Computed properties of Ni2CuAl (I-4m2)

The starting structure is a calculated one from the Alexandria database (agm003188546).

r2SCAN: meta-GGA DFT (our DFT code), gave the structure
PBEsol: plane-wave DFT (our DFT code), relaxed for itself

Computing times, on virtual CPUs of a shared AMD EPYC server
Method | k-points | One run
r2SCAN (our DFT code) | 14×14×14 | 62 s on 1 CPU
PBEsol (our DFT code) | 14×14×14 | 41 s on 1 CPU
r2SCAN+rVV10 (our DFT code) | 14×14×14 | 56 s on 1 CPU
HSE06 (our DFT code) | 11×11×11 | 57 s on 6 CPUs
One run is the wall time to compute the 4-atom cell from scratch, at fixed geometry with those k-points, plus any analysis of its bands, orbitals and charges, which differs between methods.

The properties listed below are for a state with no moment on Ni. The plasma energy is the unscreened one, from the bands' slopes on the Fermi surface, which was sampled on a fine grid of its own, and not on the k-mesh. It is not the plasmon's energy, which is shifted by transitions between bands. Among metals that have been measured, Drude fits to optical data mostly come within 10% of such values for simple and noble metals. They are up to about 40% lower for transition metals and their compounds, and lower still for strongly correlated ones. The mean over directions is a root mean square. The resistivity is only the part that phonons cause in a perfect, ordered crystal, by the Boltzmann equation with harmonic phonons and no thermal expansion. In tests, half of 74 compounds measured 1.1 to 2 times r2SCAN's value, or 1.2 to 2.1 times PBEsol's, in part from their defects. A quarter measured more, carbides often several times as much, and a few about a third less than was computed. The mean over directions is the inverse of the mean conductivity, and is near a polycrystal's value.

data_Ni2CuAl
_symmetry_space_group_name_H-M 'I-4m2'
_symmetry_Int_Tables_number 119
_cell_length_a 3.569
_cell_length_b 3.569
_cell_length_c 7.097
_cell_angle_alpha 90
_cell_angle_beta 90
_cell_angle_gamma 90
loop_
_atom_site_label
_atom_site_fract_x
_atom_site_fract_y
_atom_site_fract_z
Al1 0 0.5 0.25
Ni1 0 0 0
Ni2 0.5 0 0.25
Cu1 0 0 0.5

Property | Method and value
Formation energy (eV/atom) | r2SCAN gives −0.314, PBEsol gives −0.343
Volume per atom (Å³) | r2SCAN gives 11.30, PBEsol gives 11.24
Resistivity from phonons at 300 K (mean over directions), in μΩ cm | r2SCAN gives 7.03, PBEsol gives 6.98
Drude plasma energy (mean over directions), in eV | r2SCAN gives 5.57, PBEsol gives 5.46

It has no band gap in r2SCAN, and the states at the Fermi level are mainly Ni d. It has none in HSE06 either. Local-orbital BLYP in the program SIESTA disagrees on the volume per atom, giving 12.26 Å³. RPA@r2SCAN in the program VASP has no result, as it didn't converge within the allowed steps.

At 0 K, r2SCAN finds no imaginary vibration in a supercell of 500 atoms.